Relaxed structures: WO3

One point defect at a time was put into WO3: W vacancy; O interstitial; W interstitial. The perfect cell has 32 atoms. Its lattice was held, and the atoms relaxed.

WO3 (P-421m), relaxed in LDA (VASP):
{"group": "P-42_1m", "cell": {"a": 7.564, "c": 3.832}, "sites": [["O", "4e", 0.2455, 0.7455, 0.4866], ["O", "8f", 0.0059, 0.2507, 0.997], ["W", "4e", 0.2333, 0.7333, 0.9535]]}

A neutral W vacancy in WO3 (P-421m), 32-atom cell, relaxed in LDA (VASP):
31
Lattice="0 0 7.6631 7.5635 0 3.8316 0 7.5635 3.8316" pbc="T T T"
O 1.608 1.817 2.024
O 5.59 0.049 3.703
O 3.831 1.808 3.703
O 1.816 3.68 3.832
W 2.07 1.778 3.982
W 5.802 2.02 4.09
O 1.816 5.597 5.717
O 2.031 1.823 5.786
O 5.858 2.076 5.795
O 5.598 5.39 5.856
W 1.748 5.53 7.506
O 1.813 3.705 7.668
O 3.734 5.575 7.68
O 7.462 5.598 7.664
O 1.794 7.516 7.68
O 7.297 1.977 7.838
O 5.758 3.515 7.838
W 5.56 5.852 7.814
W 1.994 1.769 7.877
O 3.706 1.841 7.99
O 6.972 3.19 8.134
O 1.822 5.604 9.54
O 5.605 5.813 9.617
O 7.515 1.818 11.252
O 5.6 3.733 11.252
W 1.795 5.576 11.332
O 3.683 5.586 11.506
O 7.486 5.595 11.499
O 1.805 7.465 11.506
W 5.551 5.775 11.708
O 5.623 7.488 11.822

A neutral O interstitial in WO3 (P-421m), 32-atom cell, spin-polarized, relaxed in LDA (VASP):
{"group": "I-4", "cell": {"a": 10.696, "c": 7.663}, "sites": [["O", "2c", 0, 0.5, 0.25], ["O", "8g", 0.0041, 0.2483, 0.7428], ["O", "8g", 0.0048, 0.2533, 0.2434], ["O", "8g", 0.1216, 0.8723, 0.0016], ["O", "8g", 0.1221, 0.8725, 0.5016], ["O", "8g", 0.1235, 0.6298, 0.9968], ["O", "8g", 0.1236, 0.6298, 0.5059], ["W", "8g", 0.0167, 0.2497, 0.9759], ["W", "8g", 0.017, 0.2505, 0.4778]]}
